Relaxed structures: V4NiGaC2

In V4NiGaC2, every V atom was replaced by Ti or W. Each began in the structure of V4NiGaC2, and the atoms and the lattice relaxed within its symmetry.

V4NiGaC2 (P-6m2), relaxed in LDA (VASP):
{"group": "P-6m2", "cell": {"a": 2.847, "c": 12.344}, "sites": [["C", "2i", "2/3", "1/3", 0.242], ["Ga", "1d", "1/3", "2/3", 0.5], ["Ni", "1a", 0, 0, 0], ["V", "2g", 0, 0, 0.3318], ["V", "2h", "1/3", "2/3", 0.1524]]}

V4NiGaC2 (P-6m2), relaxed in r2SCAN+rVV10 (our DFT code):
{"group": "P-6m2", "cell": {"a": 2.872, "c": 12.517}, "sites": [["C", "2i", "2/3", "1/3", 0.2422], ["Ga", "1d", "1/3", "2/3", 0.5], ["Ni", "1a", 0, 0, 0], ["V", "2g", 0, 0, 0.332], ["V", "2h", "1/3", "2/3", 0.1526]]}

V4NiGaC2 (P-6m2), relaxed in MS1 (VASP):
{"group": "P-6m2", "cell": {"a": 2.881, "c": 12.517}, "sites": [["C", "2i", "2/3", "1/3", 0.2414], ["Ga", "1d", "1/3", "2/3", 0.5], ["Ni", "1a", 0, 0, 0], ["V", "2g", 0, 0, 0.3324], ["V", "2h", "1/3", "2/3", 0.1508]]}

V4NiGaC2 (P-6m2), relaxed in HSE06 (our DFT code):
{"group": "P-6m2", "cell": {"a": 2.861, "c": 12.483}, "sites": [["C", "2i", "2/3", "1/3", 0.2413], ["Ga", "1d", "1/3", "2/3", 0.5], ["Ni", "1a", 0, 0, 0], ["V", "2g", 0, 0, 0.3307], ["V", "2h", "1/3", "2/3", 0.153]]}

V4NiGaC2 (P-6m2), relaxed in HSE12s (our DFT code):
{"group": "P-6m2", "cell": {"a": 2.85, "c": 12.443}, "sites": [["C", "2i", "2/3", "1/3", 0.2406], ["Ga", "1d", "1/3", "2/3", 0.5], ["Ni", "1a", 0, 0, 0], ["V", "2g", 0, 0, 0.3306], ["V", "2h", "1/3", "2/3", 0.1521]]}

Ti4NiGaC2 (P-6m2), relaxed in PBEsol (our DFT code):
{"group": "P-6m2", "cell": {"a": 3.015, "c": 12.819}, "sites": [["C", "2i", "2/3", "1/3", 0.2404], ["Ga", "1d", "1/3", "2/3", 0.5], ["Ni", "1a", 0, 0, 0], ["Ti", "2g", 0, 0, 0.3291], ["Ti", "2h", "1/3", "2/3", 0.1457]]}

Ti4NiGaC2 (P-6m2), relaxed in LDA (VASP):
{"group": "P-6m2", "cell": {"a": 2.997, "c": 12.643}, "sites": [["C", "2i", "2/3", "1/3", 0.2396], ["Ga", "1d", "1/3", "2/3", 0.5], ["Ni", "1a", 0, 0, 0], ["Ti", "2g", 0, 0, 0.3291], ["Ti", "2h", "1/3", "2/3", 0.1444]]}

Ti4NiGaC2 (P-6m2), relaxed in r2SCAN+rVV10 (our DFT code):
{"group": "P-6m2", "cell": {"a": 3.033, "c": 12.833}, "sites": [["C", "2i", "2/3", "1/3", 0.2408], ["Ga", "1d", "1/3", "2/3", 0.5], ["Ni", "1a", 0, 0, 0], ["Ti", "2g", 0, 0, 0.3294], ["Ti", "2h", "1/3", "2/3", 0.1449]]}

Ti4NiGaC2 (P-6m2), relaxed in MS1 (VASP):
{"group": "P-6m2", "cell": {"a": 3.048, "c": 12.835}, "sites": [["C", "2i", "2/3", "1/3", 0.2406], ["Ga", "1d", "1/3", "2/3", 0.5], ["Ni", "1a", 0, 0, 0], ["Ti", "2g", 0, 0, 0.3299], ["Ti", "2h", "1/3", "2/3", 0.1438]]}

Ti4NiGaC2 (P-6m2), relaxed in HSE06 (our DFT code):
{"group": "P-6m2", "cell": {"a": 3.025, "c": 12.868}, "sites": [["C", "2i", "2/3", "1/3", 0.2406], ["Ga", "1d", "1/3", "2/3", 0.5], ["Ni", "1a", 0, 0, 0], ["Ti", "2g", 0, 0, 0.3281], ["Ti", "2h", "1/3", "2/3", 0.1457]]}

Ti4NiGaC2 (P-6m2), relaxed in HSE12s (our DFT code):
{"group": "P-6m2", "cell": {"a": 3.021, "c": 12.843}, "sites": [["C", "2i", "2/3", "1/3", 0.2402], ["Ga", "1d", "1/3", "2/3", 0.5], ["Ni", "1a", 0, 0, 0], ["Ti", "2g", 0, 0, 0.3278], ["Ti", "2h", "1/3", "2/3", 0.1455]]}

W4NiGaC2 (P-6m2), relaxed in PBEsol (our DFT code):
{"group": "P-6m2", "cell": {"a": 3.044, "c": 12.699}, "sites": [["C", "2i", "2/3", "1/3", 0.2424], ["Ga", "1d", "1/3", "2/3", 0.5], ["Ni", "1a", 0, 0, 0], ["W", "2g", 0, 0, 0.3325], ["W", "2h", "1/3", "2/3", 0.1511]]}

W4NiGaC2 (P-6m2), relaxed in LDA (VASP):
{"group": "P-6m2", "cell": {"a": 3.041, "c": 12.545}, "sites": [["C", "2i", "2/3", "1/3", 0.242], ["Ga", "1d", "1/3", "2/3", 0.5], ["Ni", "1a", 0, 0, 0], ["W", "2g", 0, 0, 0.3329], ["W", "2h", "1/3", "2/3", 0.1501]]}

W4NiGaC2 (P-6m2), relaxed in r2SCAN+rVV10 (our DFT code):
{"group": "P-6m2", "cell": {"a": 3.051, "c": 12.679}, "sites": [["C", "2i", "2/3", "1/3", 0.2423], ["Ga", "1d", "1/3", "2/3", 0.5], ["Ni", "1a", 0, 0, 0], ["W", "2g", 0, 0, 0.3329], ["W", "2h", "1/3", "2/3", 0.1507]]}

W4NiGaC2 (P-6m2), relaxed in MS1 (VASP):
{"group": "P-6m2", "cell": {"a": 3.047, "c": 12.717}, "sites": [["C", "2i", "2/3", "1/3", 0.2421], ["Ga", "1d", "1/3", "2/3", 0.5], ["Ni", "1a", 0, 0, 0], ["W", "2g", 0, 0, 0.3325], ["W", "2h", "1/3", "2/3", 0.1506]]}

W4NiGaC2 (P-6m2), relaxed in HSE06 (our DFT code):
{"group": "P-6m2", "cell": {"a": 3.044, "c": 12.766}, "sites": [["C", "2i", "2/3", "1/3", 0.2414], ["Ga", "1d", "1/3", "2/3", 0.5], ["Ni", "1a", 0, 0, 0], ["W", "2g", 0, 0, 0.3309], ["W", "2h", "1/3", "2/3", 0.1512]]}

W4NiGaC2 (P-6m2), relaxed in HSE12s (our DFT code):
{"group": "P-6m2", "cell": {"a": 3.038, "c": 12.744}, "sites": [["C", "2i", "2/3", "1/3", 0.241], ["Ga", "1d", "1/3", "2/3", 0.5], ["Ni", "1a", 0, 0, 0], ["W", "2g", 0, 0, 0.3304], ["W", "2h", "1/3", "2/3", 0.1512]]}

W4NiGaC2 (P-6m2), held on the lattice of V4NiGaC2, relaxed in r2SCAN (our DFT code):
{"group": "P-6m2", "cell": {"a": 2.879, "c": 12.548}, "sites": [["C", "2i", "2/3", "1/3", 0.2454], ["Ga", "1d", "1/3", "2/3", 0.5], ["Ni", "1a", 0, 0, 0], ["W", "2g", 0, 0, 0.3417], ["W", "2h", "1/3", "2/3", 0.1487]]}

W4NiGaC2 (P-6m2), held on the lattice of V4NiGaC2, relaxed in PBEsol (our DFT code):
{"group": "P-6m2", "cell": {"a": 2.864, "c": 12.487}, "sites": [["C", "2i", "2/3", "1/3", 0.2455], ["Ga", "1d", "1/3", "2/3", 0.5], ["Ni", "1a", 0, 0, 0], ["W", "2g", 0, 0, 0.342], ["W", "2h", "1/3", "2/3", 0.1488]]}

W4NiGaC2 (P-6m2), held on the lattice of V4NiGaC2, relaxed in LDA (VASP):
{"group": "P-6m2", "cell": {"a": 2.847, "c": 12.344}, "sites": [["C", "2i", "2/3", "1/3", 0.2454], ["Ga", "1d", "1/3", "2/3", 0.5], ["Ni", "1a", 0, 0, 0], ["W", "2g", 0, 0, 0.3428], ["W", "2h", "1/3", "2/3", 0.1477]]}

W4NiGaC2 (P-6m2), held on the lattice of V4NiGaC2, relaxed in r2SCAN+rVV10 (our DFT code):
{"group": "P-6m2", "cell": {"a": 2.872, "c": 12.519}, "sites": [["C", "2i", "2/3", "1/3", 0.2454], ["Ga", "1d", "1/3", "2/3", 0.5], ["Ni", "1a", 0, 0, 0], ["W", "2g", 0, 0, 0.3421], ["W", "2h", "1/3", "2/3", 0.1484]]}

W4NiGaC2 (P-6m2), held on the lattice of V4NiGaC2, relaxed in MS1 (VASP):
{"group": "P-6m2", "cell": {"a": 2.881, "c": 12.519}, "sites": [["C", "2i", "2/3", "1/3", 0.2454], ["Ga", "1d", "1/3", "2/3", 0.5], ["Ni", "1a", 0, 0, 0], ["W", "2g", 0, 0, 0.3417], ["W", "2h", "1/3", "2/3", 0.1487]]}

W4NiGaC2 (P-6m2), held on the lattice of V4NiGaC2, relaxed in HSE06 (our DFT code):
{"group": "P-6m2", "cell": {"a": 2.861, "c": 12.481}, "sites": [["C", "2i", "2/3", "1/3", 0.2451], ["Ga", "1d", "1/3", "2/3", 0.5], ["Ni", "1a", 0, 0, 0], ["W", "2g", 0, 0, 0.3406], ["W", "2h", "1/3", "2/3", 0.1494]]}

W4NiGaC2 (P-6m2), held on the lattice of V4NiGaC2, relaxed in HSE12s (our DFT code):
{"group": "P-6m2", "cell": {"a": 2.85, "c": 12.442}, "sites": [["C", "2i", "2/3", "1/3", 0.2444], ["Ga", "1d", "1/3", "2/3", 0.5], ["Ni", "1a", 0, 0, 0], ["W", "2g", 0, 0, 0.34], ["W", "2h", "1/3", "2/3", 0.1488]]}
